Monoclinic Y2ScCu3O6 from first principles

This crystal was derived from ScCuO2 (R-3m) by replacing 66.7% of the Sc by Y in an ordered pattern.

Method
We optimised the atoms and lattice with plane-wave HSE06 in our DFT code, keeping the symmetry. For comparison we relaxed it with r2SCAN (our DFT code) and the machine-learned potential MACE-MPA-0.

Computing times, on virtual CPUs of a shared AMD EPYC server
Method | k-points | One run
HSE06 (our DFT code) | 5×5×4 | 88 s on 2 CPUs
r2SCAN (our DFT code) | 5×5×4 | 59 s on 1 CPU
HLE17 (VASP) | 5×5×4 | not given
DD-r2SCANH (our DFT code) | 3×3×3 | 93 s on 1 CPU
G0W0@r2SCAN (VASP) | 3×3×2 | not given
evGW@r2SCAN (VASP) | 3×3×2 | not given
MACE-MPA-0 | n/a | under 1 s on 1 CPU
One run is the wall time to compute the 12-atom cell from scratch, at fixed geometry with those k-points, plus any analysis of its bands, orbitals and charges, which differs between methods. One run of DD-r2SCANH (our DFT code) leaves out the run for its permittivity.

Structure
The crystal is monoclinic (C2/m). Its primitive cell in extended XYZ format, in Å:
12
Lattice="-0.0004 -5.9313 0.0001 -5.1361 2.9653 -0.0001 1.7127 -0.9888 -5.6887" pbc="T T T"
O -3.423 -3.854 -3.866
O -1.798 -1.04 -3.866
O 0.083 -4.002 -3.868
O -3.425 -0.101 -1.822
O -1.795 -2.918 -1.82
O 0.086 -5.88 -1.822
Y -1.712 0.987 -2.844
Y 0.001 -1.976 -2.844
Sc -3.424 -1.978 -2.844
Cu -5.085 -2.877 0
Cu -3.475 -0.089 0
Cu -1.712 -2.966 0

Properties
Band gap (eV): HSE06 gives 3.78, r2SCAN gives 2.74
Formation energy (eV/atom): HSE06 gives −2.532, r2SCAN gives −2.589, MACE-MPA-0 gives −2.489
Volume per atom (Å³): HSE06 gives 14.44, r2SCAN gives 14.41, MACE-MPA-0 gives 14.94
Bulk modulus (GPa): MACE-MPA-0 gives 118

evGW@r2SCAN tends to overestimate gaps. The self-consistent evGW@r2SCAN in the program VASP gives a band gap of 4.23 eV.

Stability
At 0 K, HSE06 finds no imaginary vibration at the zone centre. Its HSE06 energy of mixing from ScCuO2 and YCuO2 in the R-3m structure is +12 meV/atom.